Relaxed structures: Hf4SnS10

In Hf4SnS10, every Hf atom was replaced by Ti or Zr. Each began in the structure of Hf4SnS10, and the atoms and the lattice relaxed within its symmetry.

Hf4SnS10 (C2/m), relaxed in r2SCAN+D3(BJ) (VASP):
{"group": "C2/m", "cell": {"a": 13.325, "b": 3.625, "c": 13.956, "beta": 92.81}, "sites": [["Hf", "4i", 0.0939, 0, 0.2938], ["Hf", "4i", 0.2001, 0.5, 0.0997], ["S", "4i", 0.0354, 0.5, 0.6854], ["S", "4i", 0.0681, 0, 0.1143], ["S", "4i", 0.1312, 0, 0.4784], ["S", "4i", 0.1698, 0.5, 0.9182], ["S", "4i", 0.2261, 0.5, 0.2799], ["Sn", "2d", 0, 0.5, 0.5]]}

Hf4SnS10 (C2/m), relaxed in rev-vdW-DF2 (VASP):
{"group": "C2/m", "cell": {"a": 13.248, "b": 3.625, "c": 13.955, "beta": 93.07}, "sites": [["Hf", "4i", 0.0927, 0, 0.2922], ["Hf", "4i", 0.2004, 0.5, 0.0995], ["S", "4i", 0.0379, 0.5, 0.6876], ["S", "4i", 0.0662, 0, 0.1122], ["S", "4i", 0.1337, 0, 0.4776], ["S", "4i", 0.1678, 0.5, 0.9173], ["S", "4i", 0.2273, 0.5, 0.2802], ["Sn", "2d", 0, 0.5, 0.5]]}

Ti4SnS10 (C2/m), relaxed in rev-vdW-DF2 (VASP):
{"group": "C2/m", "cell": {"a": 12.828, "b": 3.461, "c": 13.434, "beta": 91.76}, "sites": [["S", "4i", 0.0362, 0.5, 0.6944], ["S", "4i", 0.0673, 0, 0.1083], ["S", "4i", 0.1383, 0, 0.4692], ["S", "4i", 0.1683, 0.5, 0.9179], ["S", "4i", 0.2273, 0.5, 0.2751], ["Sn", "2d", 0, 0.5, 0.5], ["Ti", "4i", 0.0924, 0, 0.2827], ["Ti", "4i", 0.2024, 0.5, 0.0985]]}

Zr4SnS10 (C2/m), relaxed in rev-vdW-DF2 (VASP):
{"group": "C2/m", "cell": {"a": 13.247, "b": 3.657, "c": 14.061, "beta": 93.58}, "sites": [["S", "4i", 0.0405, 0.5, 0.6868], ["S", "4i", 0.0651, 0, 0.1116], ["S", "4i", 0.133, 0, 0.4784], ["S", "4i", 0.1668, 0.5, 0.917], ["S", "4i", 0.2264, 0.5, 0.2811], ["Sn", "2d", 0, 0.5, 0.5], ["Zr", "4i", 0.0903, 0, 0.2915], ["Zr", "4i", 0.2009, 0.5, 0.1002]]}

Ti4SnS10 (C2/m), held on the lattice of Hf4SnS10, relaxed in r2SCAN+D3(BJ) (VASP):
{"group": "C2/m", "cell": {"a": 13.325, "b": 3.625, "c": 13.956, "beta": 92.81}, "sites": [["S", "4i", 0.0262, 0.5, 0.6916], ["S", "4i", 0.0761, 0, 0.1125], ["S", "4i", 0.1284, 0, 0.4688], ["S", "4i", 0.1763, 0.5, 0.9217], ["S", "4i", 0.2205, 0.5, 0.2724], ["Sn", "2d", 0, 0.5, 0.5], ["Ti", "4i", 0.0919, 0, 0.2822], ["Ti", "4i", 0.2048, 0.5, 0.1012]]}

Ti4SnS10 (C2/m), held on the lattice of Hf4SnS10, relaxed in rev-vdW-DF2 (VASP):
{"group": "C2/m", "cell": {"a": 13.247, "b": 3.625, "c": 13.955, "beta": 93.07}, "sites": [["S", "4i", 0.028, 0.5, 0.6944], ["S", "4i", 0.0746, 0, 0.1101], ["S", "4i", 0.1307, 0, 0.4669], ["S", "4i", 0.175, 0.5, 0.921], ["S", "4i", 0.2214, 0.5, 0.2723], ["Sn", "2d", 0, 0.5, 0.5], ["Ti", "4i", 0.0902, 0, 0.2791], ["Ti", "4i", 0.2059, 0.5, 0.1016]]}
